Relaxed structures: ZnMn2S4

In ZnMn2S4, every Mn atom was replaced by Cr, Fe or In. Each began in the structure of ZnMn2S4, and the atoms and the lattice relaxed within its symmetry.

ZnMn2S4 (Fd-3m), spin-polarized, relaxed in PBEsol (Quantum ESPRESSO):
{"group": "Fd-3m", "origin": 2, "cell": {"a": 9.634}, "sites": [["Mn", "16c", 0, 0, 0], ["S", "32e", 0.0118, 0.0118, 0.2382], ["Zn", "8b", 0.125, 0.125, 0.625]]}

ZnFe2S4 (Fd-3m), spin-polarized, relaxed in PBEsol (Quantum ESPRESSO):
{"group": "Fd-3m", "origin": 2, "cell": {"a": 9.512}, "sites": [["Fe", "16c", 0, 0, 0], ["S", "32e", 0.0142, 0.0142, 0.2358], ["Zn", "8b", 0.125, 0.125, 0.625]]}

ZnIn2S4 (I41/amd), held on the lattice of ZnMn2S4, relaxed in PBEsol (Quantum ESPRESSO):
{"group": "I4_1/amd", "origin": 2, "cell": {"a": 6.813, "c": 9.633}, "sites": [["In", "8d", 0, 0, 0.5], ["S", "16h", 0, 0.0014, 0.2507], ["Zn", "4a", 0, 0.25, 0.875]]}
